Relaxed structures: NbSiC2

In NbSiC2, every Nb atom was replaced by Zr, Hf or Ta. Each began in the structure of NbSiC2, and the atoms and the lattice relaxed within its symmetry.

NbSiC2 (P3m1), relaxed in PBEsol (VASP):
{"group": "P3m1", "cell": {"a": 3.208, "c": 10.901}, "sites": [["C", "1a", 0, 0, 0.2752], ["C", "1b", "1/3", "2/3", 0.7279], ["C", "1c", "2/3", "1/3", 0.0044], ["C", "1c", "2/3", "1/3", 0.5005], ["Nb", "1b", "1/3", "2/3", 0.9259], ["Nb", "1c", "2/3", "1/3", 0.1929], ["Si", "1a", 0, 0, 0.4472], ["Si", "1c", "2/3", "1/3", 0.678]]}

ZrSiC2 (P3m1), held on the lattice of NbSiC2, relaxed in PBEsol (VASP):
{"group": "P3m1", "cell": {"a": 3.208, "c": 10.901}, "sites": [["C", "1a", 0, 0, 0.2834], ["C", "1b", "1/3", "2/3", 0.7197], ["C", "1c", "2/3", "1/3", 0.0035], ["C", "1c", "2/3", "1/3", 0.5003], ["Si", "1a", 0, 0, 0.4502], ["Si", "1c", "2/3", "1/3", 0.6735], ["Zr", "1b", "1/3", "2/3", 0.9216], ["Zr", "1c", "2/3", "1/3", 0.1998]]}
